Relaxed structures: FePd3

Hydrostatic pressure was applied to FePd3. The atoms and the lattice relaxed at each pressure.

FePd3 (Pm-3m), spin-polarized, relaxed in rev-vdW-DF2 (VASP):
{"group": "Pm-3m", "cell": {"a": 3.857}, "sites": [["Fe", "1a", 0, 0, 0], ["Pd", "3c", 0, 0.5, 0.5]]}

FePd3 (Pm-3m), spin-polarized, relaxed in MS-PBEl (VASP):
{"group": "Pm-3m", "cell": {"a": 3.848}, "sites": [["Fe", "1a", 0, 0, 0], ["Pd", "3c", 0, 0.5, 0.5]]}

FePd3 (Pm-3m), at 2.5 GPa, spin-polarized, relaxed in MS-PBEl (VASP):
{"group": "Pm-3m", "cell": {"a": 3.831}, "sites": [["Fe", "1a", 0, 0, 0], ["Pd", "3c", 0, 0.5, 0.5]]}

FePd3 (Pm-3m), at 2.5 GPa, spin-polarized, relaxed in r2SCAN+rVV10 (VASP):
{"group": "Pm-3m", "cell": {"a": 3.834}, "sites": [["Fe", "1a", 0, 0, 0], ["Pd", "3c", 0, 0.5, 0.5]]}

FePd3 (Pm-3m), at 5 GPa, spin-polarized, relaxed in MS-PBEl (VASP):
{"group": "Pm-3m", "cell": {"a": 3.816}, "sites": [["Fe", "1a", 0, 0, 0], ["Pd", "3c", 0, 0.5, 0.5]]}

FePd3 (Pm-3m), at 5 GPa, spin-polarized, relaxed in r2SCAN+rVV10 (VASP):
{"group": "Pm-3m", "cell": {"a": 3.819}, "sites": [["Fe", "1a", 0, 0, 0], ["Pd", "3c", 0, 0.5, 0.5]]}

FePd3 (Pm-3m), at 7.5 GPa, spin-polarized, relaxed in MS-PBEl (VASP):
{"group": "Pm-3m", "cell": {"a": 3.801}, "sites": [["Fe", "1a", 0, 0, 0], ["Pd", "3c", 0, 0.5, 0.5]]}

FePd3 (Pm-3m), at 7.5 GPa, spin-polarized, relaxed in r2SCAN+rVV10 (VASP):
{"group": "Pm-3m", "cell": {"a": 3.805}, "sites": [["Fe", "1a", 0, 0, 0], ["Pd", "3c", 0, 0.5, 0.5]]}

FePd3 (Pm-3m), at 10 GPa, spin-polarized, relaxed in r2SCAN (our DFT code):
{"group": "Pm-3m", "cell": {"a": 3.8}, "sites": [["Fe", "1a", 0, 0, 0], ["Pd", "3c", 0, 0.5, 0.5]]}

FePd3 (Pm-3m), at 10 GPa, spin-polarized, relaxed in PBEsol (our DFT code):
{"group": "Pm-3m", "cell": {"a": 3.771}, "sites": [["Fe", "1a", 0, 0, 0], ["Pd", "3c", 0, 0.5, 0.5]]}

FePd3 (Pm-3m), at 10 GPa, spin-polarized, relaxed in rev-vdW-DF2 (VASP):
{"group": "Pm-3m", "cell": {"a": 3.796}, "sites": [["Fe", "1a", 0, 0, 0], ["Pd", "3c", 0, 0.5, 0.5]]}

FePd3 (Pm-3m), at 10 GPa, spin-polarized, relaxed in MS-PBEl (VASP):
{"group": "Pm-3m", "cell": {"a": 3.787}, "sites": [["Fe", "1a", 0, 0, 0], ["Pd", "3c", 0, 0.5, 0.5]]}

FePd3 (Pm-3m), at 10 GPa, spin-polarized, relaxed in r2SCAN+rVV10 (VASP):
{"group": "Pm-3m", "cell": {"a": 3.792}, "sites": [["Fe", "1a", 0, 0, 0], ["Pd", "3c", 0, 0.5, 0.5]]}

FePd3 (Pm-3m), at 10 GPa, spin-polarized, relaxed in HSE06 (our DFT code):
{"group": "Pm-3m", "cell": {"a": 3.807}, "sites": [["Fe", "1a", 0, 0, 0], ["Pd", "3c", 0, 0.5, 0.5]]}
